Relaxed structures: CaLa2CSn

In CaLa2CSn, a fraction x of the C atoms was replaced by B. Every composition used one cell of 15 atoms with 3 of these sites, and the atoms and the lattice relaxed.

CaLa2CSn (Cmmm), relaxed in r2SCAN (VASP):
{"group": "Cmmm", "cell": {"a": 7.356, "b": 7.358, "c": 5.061}, "sites": [["C", "2d", 0, 0, 0.5], ["Ca", "2a", 0, 0, 0], ["La", "4f", 0.25, 0.25, 0.5], ["Sn", "2b", 0, 0.5, 0]]}

CaLa2CSn (Cmmm), relaxed in PBEsol (VASP):
{"group": "Cmmm", "cell": {"a": 7.254, "b": 7.255, "c": 4.997}, "sites": [["C", "2d", 0, 0, 0.5], ["Ca", "2a", 0, 0, 0], ["La", "4f", 0.25, 0.25, 0.5], ["Sn", "2b", 0, 0.5, 0]]}

Ca3La6BC2Sn3 (C2/m), relaxed in PBEsol (VASP):
{"group": "C2/m", "cell": {"a": 12.459, "b": 7.268, "c": 8.851, "beta": 90.72}, "sites": [["B", "2a", 0, 0, 0], ["C", "4i", 0.1646, 0.5, 0.6667], ["Ca", "2d", 0, 0.5, 0.5], ["Ca", "4i", 0.172, 0, 0.1684], ["La", "4f", 0.25, 0.25, 0.5], ["La", "8j", 0.0834, 0.253, 0.8285], ["Sn", "2c", 0, 0, 0.5], ["Sn", "4i", 0.1669, 0.5, 0.1679]]}

Ca3La6B2CSn3 (C2/m), relaxed in PBEsol (VASP):
{"group": "C2/m", "cell": {"a": 12.571, "b": 7.281, "c": 8.892, "beta": 90.07}, "sites": [["B", "4i", 0.1704, 0, 0.1641], ["C", "2d", 0, 0.5, 0.5], ["Ca", "2a", 0, 0, 0], ["Ca", "4i", 0.1594, 0.5, 0.6675], ["La", "4e", 0.25, 0.25, 0], ["La", "8j", 0.0844, 0.2524, 0.339], ["Sn", "2b", 0, 0.5, 0], ["Sn", "4i", 0.1661, 0, 0.6653]]}

CaLa2BSn (C2/m), relaxed in r2SCAN (VASP):
{"group": "C2/m", "cell": {"a": 7.421, "b": 7.423, "c": 5.256, "beta": 90.01}, "sites": [["B", "2c", 0, 0, 0.5], ["Ca", "2a", 0, 0, 0], ["La", "4f", 0.25, 0.25, 0.5], ["Sn", "2b", 0, 0.5, 0]]}

CaLa2BSn (started in C2/m), relaxed in PBEsol (VASP):
{"group": "Cmmm", "cell": {"a": 7.303, "b": 7.304, "c": 5.185}, "sites": [["B", "2d", 0, 0, 0.5], ["Ca", "2a", 0, 0, 0], ["La", "4f", 0.25, 0.25, 0.5], ["Sn", "2b", 0, 0.5, 0]]}
